Relaxed structures: BaMgCu

Films of BaMgCu with (100) faces were cut to different thicknesses. Each has the bulk's composition, and bare surfaces. Indices refer to the conventional cell of the ordered crystal (P4/nmm). The in-plane lattice was held at the bulk's, and all atoms relaxed.

The (100) surface of BaMgCu (P4/nmm), 4.3 Å film, relaxed in r2SCAN (VASP):
6
Lattice="4.3597 0 0 0 9.5712 0 0 0 15.1687" pbc="T T F"
Ba 2.18 3.229 6.303
Mg 0 9.269 6.562
Cu 2.18 7.699 7.071
Cu 0 1.872 8.097
Mg 2.18 0.302 8.607
Ba 0 6.343 8.866

The (100) surface of BaMgCu (P4/nmm), 4.3 Å film, relaxed in PBEsol (VASP):
6
Lattice="4.3379 0 0 0 9.0296 0 0 0 15.1687" pbc="T T F"
Ba 2.169 3.278 6.232
Mg 0 8.627 6.601
Cu 2.169 7.059 7.156
Cu 0 1.971 8.013
Mg 2.169 0.403 8.567
Ba 0 5.751 8.936

The (100) surface of BaMgCu (P4/nmm), 6.5 Å film, relaxed in r2SCAN (VASP):
9
Lattice="4.3597 0 0 0 9.5712 0 0 0 17.3373" pbc="T T F"
Mg 0 9.494 6.536
Ba 2.18 3.029 6.562
Cu 2.18 7.935 6.729
Mg 2.18 0.094 8.669
Cu 0 1.771 8.669
Ba 0 6.452 8.669
Cu 2.18 7.935 10.608
Ba 2.18 3.029 10.776
Mg 0 9.494 10.801

The (100) surface of BaMgCu (P4/nmm), 6.5 Å film, relaxed in PBEsol (VASP):
9
Lattice="4.3379 0 0 0 9.0296 0 0 0 17.3373" pbc="T T F"
Mg 0 8.938 6.519
Ba 2.169 2.998 6.553
Cu 2.169 7.329 6.751
Mg 2.169 0.101 8.669
Cu 0 1.8 8.669
Ba 0 6.016 8.669
Cu 2.169 7.329 10.586
Ba 2.169 2.998 10.784
Mg 0 8.938 10.818

The (100) surface of BaMgCu (P4/nmm), 8.7 Å film, relaxed in r2SCAN (VASP):
12
Lattice="4.3597 0 0 0 9.5712 0 0 0 19.506" pbc="T T F"
Ba 2.18 2.968 6.454
Mg 0 9.43 6.464
Cu 2.18 7.871 6.7
Cu 0 1.645 8.511
Mg 2.18 9.57 8.684
Ba 0 6.51 8.769
Ba 2.18 3.062 10.737
Mg 0 0.002 10.822
Cu 2.18 7.926 10.995
Cu 0 1.7 12.806
Mg 2.18 0.141 13.042
Ba 0 6.603 13.052

The (100) surface of BaMgCu (P4/nmm), 8.7 Å film, relaxed in PBEsol (VASP):
12
Lattice="4.3379 0 0 0 9.0296 0 0 0 19.506" pbc="T T F"
Ba 2.169 2.964 6.472
Mg 0 8.848 6.45
Cu 2.169 7.22 6.744
Cu 0 1.657 8.495
Mg 2.169 9.023 8.667
Ba 0 6.06 8.805
Ba 2.169 2.969 10.701
Mg 0 0.007 10.839
Cu 2.169 7.372 11.011
Cu 0 1.81 12.762
Ba 0 6.065 13.034
Mg 2.169 0.181 13.056
